Relaxed structures: Pt3Ag

The amount of Pb in Pt3Ag was varied, by putting it in place of one Ag atom in cells of 36 and 20 atoms. In each cell the atoms and the lattice relaxed.

Pb substituting for Ag in Pt3Ag (I4/mmm), 11.1% Pb, relaxed in r2SCAN:
{"group": "I4/mmm", "cell": {"a": 11.962, "c": 7.958}, "sites": [["Ag", "8h", 0.1664, 0.1664, 0], ["Ag", "8j", 0, 0.3335, 0.5], ["Pb", "2b", 0, 0, 0.5], ["Pt", "2a", 0, 0, 0], ["Pt", "4d", 0, 0.5, 0.25], ["Pt", "8h", 0.1689, 0.1689, 0.5], ["Pt", "8i", 0, 0.3347, 0], ["Pt", "16k", 0.1662, 0.3338, 0.25], ["Pt", "16n", 0, 0.1689, 0.2479]]}

Pb substituting for Ag in Pt3Ag (I4/mmm), 11.1% Pb, relaxed in PBEsol:
{"group": "I4/mmm", "cell": {"a": 11.887, "c": 7.891}, "sites": [["Ag", "8h", 0.1665, 0.1665, 0], ["Ag", "8j", 0, 0.3334, 0.5], ["Pb", "2b", 0, 0, 0.5], ["Pt", "2a", 0, 0, 0], ["Pt", "4d", 0, 0.5, 0.25], ["Pt", "8h", 0.1688, 0.1688, 0.5], ["Pt", "8i", 0, 0.3349, 0], ["Pt", "16k", 0.1663, 0.3337, 0.25], ["Pt", "16n", 0, 0.1689, 0.2475]]}

Pb substituting for Ag in Pt3Ag (I4/mmm), 20% Pb, relaxed in r2SCAN:
{"group": "I4/m", "cell": {"a": 8.946, "c": 7.972}, "sites": [["Ag", "8h", 0.1014, 0.2994, 0], ["Pb", "2b", 0, 0, 0.5], ["Pt", "2a", 0, 0, 0], ["Pt", "4d", 0, 0.5, 0.25], ["Pt", "8h", 0.0993, 0.3045, 0.5], ["Pt", "16i", 0.1008, 0.7988, 0.248]]}

Pb substituting for Ag in Pt3Ag (I4/mmm), 20% Pb, relaxed in PBEsol:
{"group": "I4/m", "cell": {"a": 8.891, "c": 7.905}, "sites": [["Ag", "8h", 0.1016, 0.2995, 0], ["Pb", "2b", 0, 0, 0.5], ["Pt", "2a", 0, 0, 0], ["Pt", "4d", 0, 0.5, 0.25], ["Pt", "8h", 0.099, 0.3043, 0.5], ["Pt", "16i", 0.1008, 0.7985, 0.2477]]}

Pb substituting for Ag in Pt3Ag (I4/mmm), 20% Pb, relaxed in HSE06:
{"group": "I4/m", "cell": {"a": 8.872, "c": 8.058}, "sites": [["Ag", "8h", 0.1006, 0.2996, 0], ["Pb", "2b", 0, 0, 0.5], ["Pt", "2a", 0, 0, 0], ["Pt", "4d", 0, 0.5, 0.25], ["Pt", "8h", 0.0993, 0.3034, 0.5], ["Pt", "16i", 0.1011, 0.7995, 0.2485]]}
